Relaxed structures: IrPd2NiGe2

In IrPd2NiGe2, every Pd atom was replaced by Co, Ru or Pt. Each began in the structure of IrPd2NiGe2, and the atoms and the lattice relaxed within its symmetry.

IrCo2NiGe2 (P-4m2), held on the lattice of IrPd2NiGe2, spin-polarized, relaxed in PBE (VASP):
{"group": "P-4m2", "cell": {"a": 3.729, "c": 6.435}, "sites": [["Co", "2g", 0, 0.5, 0.3335], ["Ge", "2g", 0, 0.5, 0.7265], ["Ir", "1b", 0.5, 0.5, 0], ["Ni", "1a", 0, 0, 0]]}
